Relaxed structures: PtNiS2

One point defect at a time was put into PtNiS2: Ni-on-S antisite (next to 3 Ni); Pt vacancy. The perfect cell has 28 atoms. Its lattice was held, and the atoms relaxed.

PtNiS2 (R3m), relaxed in rev-vdW-DF2 (VASP):
{"group": "R3m", "cell": {"a": 3.501, "c": 18.414}, "sites": [["Ni", "3a", 0, 0, 0.6179], ["Pt", "3a", 0, 0, 0.3731], ["S", "3a", 0, 0, 0.1018], ["S", "3a", 0, 0, 0.9072]]}

A neutral Ni-on-S antisite (next to 3 Ni) in PtNiS2 (R3m), 28-atom cell, relaxed in rev-vdW-DF2 (VASP):
{"group": "R3", "cell": {"a": 9.262, "c": 18.414}, "sites": [["Ni", "3a", 0, 0, 0.579], ["Ni", "3a", 0, 0, 0.809], ["Ni", "9b", 0.0375, 0.2197, 0.4776], ["Ni", "9b", 0.1502, 0.7212, 0.8092], ["Pt", "3a", 0, 0, 0.0527], ["Pt", "9b", 0.0393, 0.2386, 0.7223], ["Pt", "9b", 0.1359, 0.7082, 0.0559], ["S", "3a", 0, 0, 0.3301], ["S", "9b", 0.0542, 0.2422, 0.9923], ["S", "9b", 0.0564, 0.2438, 0.1871], ["S", "9b", 0.1427, 0.7237, 0.5129], ["S", "9b", 0.1504, 0.6998, 0.3191]]}

A neutral Pt vacancy in PtNiS2 (R3m), 28-atom cell, relaxed in rev-vdW-DF2 (VASP):
27
Lattice="-1.7504 5.0529 -6.1379 -5.2511 1.0106 6.1379 3.5008 4.0423 6.1379" pbc="T T T"
S -1.491 5.177 -3.968
S -0.328 5.776 -2.206
S -1.843 2.853 -1.632
S -3.543 6.061 -1.634
Ni -0.082 3.917 -0.97
Ni -1.696 6.964 -0.857
Ni -3.456 4.034 -0.75
S 0.002 6.912 0.734
Pt -0.011 2.002 0.796
Pt -5.183 5.062 0.809
Pt -1.506 5.023 0.878
S -1.779 3.025 1.95
S -3.341 6.021 1.869
S -3.508 4.019 4.46
S -0.108 4.004 4.578
S -1.774 7.186 4.562
Ni -3.514 2.022 5.301
Ni -1.829 5.099 5.347
Ni 1.696 4.952 5.377
Ni -3.549 8.146 5.425
Pt -1.678 3.01 6.867
Pt -3.724 6.075 6.927
Pt -0.064 6.021 6.974
S -3.457 4.065 8.002
S -1.881 7.025 8.033
S -0.002 4.035 8.115
S -1.771 5.031 10.612
